Computed properties of Ba2AlVO6 (P4/mmm)

The starting structure is that of BaSnO3 (Pm-3m), with Sn replaced by equal parts of Al and V in one ordered arrangement.

Method
Structure relaxed by PBE in the program VASP.

Computing times, on virtual CPUs of a shared server
Method | k-points | One run
PBE (VASP) | 7×7×4 | 2.7 min on 1 CPU
One run is the wall time to compute the 10-atom cell from scratch, at fixed geometry with those k-points, plus any analysis of its bands, orbitals and charges, which differs between methods.

A machine-learned potential finds that this structure, once disturbed, distorts and gains at least 26 meV per atom. The density of states is a broadened average over interpolated bands, and can be 20% or more from the value at the Fermi level itself.

Structure
The crystal is tetragonal (P4/mmm). Its primitive cell in POSCAR format:
Ba2AlVO6
1.0
3.9314 0 0
0 3.9314 0
0 0 8.0558
O Al V Ba
6 1 1 2
Direct
0.5 0 0
0 0.5 0
0 0 0.268
0.5 0 0.5
0 0.5 0.5
0 0 0.732
0 0 0
0 0 0.5
0.5 0.5 0.2416
0.5 0.5 0.7584

Properties
Property | PBE
Formation energy (eV/atom) | −2.680
Volume per atom (Å³) | 12.45
Density of states at E_F (states/eV per atom) | 0.11

It has no band gap in PBE, and the states at the Fermi level are mainly O p and V d.